Relaxed structures: Ca2CrMoO8

In Ca2CrMoO8, every Ca atom was replaced by Mg, Sr, Cd or Pb. Each began in the structure of Ca2CrMoO8, and the atoms and the lattice relaxed within its symmetry.

Mg2CrMoO8 (I-4m2), unstable to distortion according to a learned potential, relaxed in PBE (VASP) (doubtful):
{"group": "I-4m2", "cell": {"a": 6.749, "c": 6.441}, "sites": [["Cr", "2d", 0, 0.5, 0.75], ["Mg", "2a", 0, 0, 0], ["Mg", "2c", 0, 0.5, 0.25], ["Mo", "2b", 0, 0, 0.5], ["O", "8i", 0, 0.2069, 0.3297], ["O", "8i", 0, 0.3019, 0.9028]]}

Sr2CrMoO8 (I-4m2), relaxed in PBE (VASP) (doubtful):
{"group": "I-4m2", "cell": {"a": 7.709, "c": 6.736}, "sites": [["Cr", "2d", 0, 0.5, 0.75], ["Mo", "2b", 0, 0, 0.5], ["O", "8i", 0, 0.1805, 0.3355], ["O", "8i", 0, 0.328, 0.8984], ["Sr", "2a", 0, 0, 0], ["Sr", "2c", 0, 0.5, 0.25]]}

Cd2CrMoO8 (I-4m2), relaxed in PBE (VASP) (doubtful):
{"group": "I-4m2", "cell": {"a": 7.156, "c": 6.665}, "sites": [["Cd", "2a", 0, 0, 0], ["Cd", "2c", 0, 0.5, 0.25], ["Cr", "2d", 0, 0.5, 0.75], ["Mo", "2b", 0, 0, 0.5], ["O", "8i", 0, 0.1962, 0.3364], ["O", "8i", 0, 0.3125, 0.8973]]}

Pb2CrMoO8 (I-4m2), relaxed in PBE (VASP) (doubtful):
{"group": "I-4m2", "cell": {"a": 7.769, "c": 6.77}, "sites": [["Cr", "2d", 0, 0.5, 0.75], ["Mo", "2b", 0, 0, 0.5], ["O", "8i", 0, 0.1797, 0.3366], ["O", "8i", 0, 0.3293, 0.8988], ["Pb", "2a", 0, 0, 0], ["Pb", "2c", 0, 0.5, 0.25]]}

Pb2CrMoO8 (I-4m2), held on the lattice of Ca2CrMoO8, relaxed in r2SCAN (VASP) (doubtful):
{"group": "I-4m2", "cell": {"a": 7.318, "c": 6.447}, "sites": [["Cr", "2d", 0, 0.5, 0.75], ["Mo", "2b", 0, 0, 0.5], ["O", "8i", 0, 0.1872, 0.3306], ["O", "8i", 0, 0.3211, 0.906], ["Pb", "2a", 0, 0, 0], ["Pb", "2c", 0, 0.5, 0.25]]}

Pb2CrMoO8 (I-4m2), held on the lattice of Ca2CrMoO8, relaxed in PBE (VASP) (doubtful):
{"group": "I-4m2", "cell": {"a": 7.394, "c": 6.494}, "sites": [["Cr", "2d", 0, 0.5, 0.75], ["Mo", "2b", 0, 0, 0.5], ["O", "8i", 0, 0.1865, 0.3313], ["O", "8i", 0, 0.3223, 0.904], ["Pb", "2a", 0, 0, 0], ["Pb", "2c", 0, 0.5, 0.25]]}
